Mg2Zr2Hg (I4/mmm)

Mg2Zr2Hg was modelled from Mg2Zr2Zn (I4/mmm) by replacing Zn by Al, then replacing Al by Hg.

Method
Our DFT code relaxed the cell in r2SCAN, with our DFT code's soft PAW datasets, plane waves to 500 eV, Gaussian smearing of 0.1 eV. A copy was also relaxed with the hybrid HSE06 (our DFT code), PBEsol (our DFT code) and the machine-learned potential PET-OMat-S.

Computing times, on virtual CPUs of a shared AMD EPYC server
Method | k-points | One run
r2SCAN (our DFT code) | 13×13×13 | 73 s on 1 CPU
r2SCAN (VASP) | 13×13×13 | not given
PBEsol (our DFT code) | 13×13×13 | 65 s on 1 CPU
revTPSS (VASP) | 13×13×13 | not given
OFR2 (VASP) | 13×13×13 | not given
HSE06 (our DFT code) | 11×11×11 | 28 s on 16 CPUs
HSE12 (our DFT code) | 11×11×11 | 32 s on 16 CPUs
PET-OMat-S | n/a | under 1 s on 1 CPU
One run is the wall time to compute the 5-atom cell from scratch, at fixed geometry with those k-points, plus any analysis of its bands, orbitals and charges, which differs between methods.

HSE06 tends to make a metal's bands too wide and its moments too large, so a GGA is often nearer to measurement. The density of states is a broadened average over interpolated bands, and can be 20% or more from the value at the Fermi level itself.

Structure
data_Mg2Zr2Hg
_symmetry_space_group_name_H-M 'I4/mmm'
_symmetry_Int_Tables_number 139
_cell_length_a 3.194
_cell_length_b 3.194
_cell_length_c 21.417
_cell_angle_alpha 90
_cell_angle_beta 90
_cell_angle_gamma 90
loop_
_atom_site_label
_atom_site_fract_x
_atom_site_fract_y
_atom_site_fract_z
Mg1 0 0 0.2
Hg1 0 0 0
Zr1 0 0 0.4029

Stability
At 0 K, r2SCAN finds no imaginary vibration at the zone centre.

Properties
Property | r2SCAN | HSE06 | PBEsol | PET-OMat-S
Formation energy (eV/atom) | −0.085 | −0.074 | −0.104 | −0.053
Volume per atom (Å³) | 21.85 | 21.83 | 21.31 | 22.12
Bulk modulus (GPa) | n/a | 70 | 71 | 68
Density of states at E_F (states/eV per atom) | 0.85 | 0.70 | 0.91 | n/a
Shear modulus (GPa) | n/a | 29 | n/a | 26
Highest phonon at Γ (cm⁻¹) | 263 | 252 | 257 | 249

It has no band gap in r2SCAN, and the states at the Fermi level are mainly Zr d. It has none in HSE06 or HSE12 either.